Computed properties of BiSb3O2Se4 (Cm)

This crystal was modelled from Bi2OSe2 (Cmc21) by replacing 75% of the Bi by Sb in an ordered pattern.

Method
We optimised the atoms and lattice with plane-wave r2SCAN, keeping the symmetry. We then ran the hybrid HSE06 on the result.

Computing times, on virtual CPUs of a shared AMD EPYC server
Method | k-points | One run
r2SCAN | 6×3×6 | 2.7 min on 1 CPU
r2SCAN+D3(BJ)-ATM | 6×3×6 | 85 s on 1 CPU
HSE06 | 3×2×3 | 1.9 min on 1 CPU
r2SCAN0+SOC | 3×2×3 | 8.4 min on 4 CPUs
One run is the wall time to compute the 10-atom cell from scratch, at fixed geometry with those k-points, plus any analysis of its bands, orbitals and charges, which differs between methods.

A machine-learned potential finds that this structure, once disturbed, distorts and gains at least 19 meV per atom. Spin-orbit coupling is left out of the properties listed below, though the crystal holds Bi and Sb.

Structure
{"space_group": "Cm (No. 8)", "abc_angstrom": [16.056, 3.924, 7.666], "angles": [90, 91.98, 90], "sites": [["O", "2a", 0.8987, 0, 0.2241], ["O", "2a", 0.1122, 0, 0.7462], ["Se", "2a", 0.7058, 0, 0.0284], ["Se", "2a", 0.2977, 0, 0.4809], ["Se", "2a", 0.5426, 0, 0.386], ["Se", "2a", 0.4605, 0, 0.8646], ["Sb", "2a", 0.9295, 0, 0.4861], ["Bi", "2a", 0.0601, 0, 0.0207], ["Sb", "2a", 0.6586, 0, 0.6721], ["Sb", "2a", 0.3343, 0, 0.142]]}

Stability
At 0 K, r2SCAN finds it unstable, with imaginary vibration at the zone centre (down to 89i cm⁻¹).

Properties
Band gap (eV): r2SCAN gives 0.71, HSE06 gives 0.96
Formation energy (eV/atom): r2SCAN gives −0.556
Volume per atom (Å³): r2SCAN gives 24.14

In r2SCAN the gap is indirect; the valence edge is mainly Se p; the conduction edge is mainly Sb p. r2SCAN0 typically makes a semiconductor's gap 0.7 eV too wide. The hybrid r2SCAN0+SOC in a DFT program disagrees on the band gap, giving 1.52 eV. PBEsol in a DFT program disagrees on the band gap, giving 0.43 eV.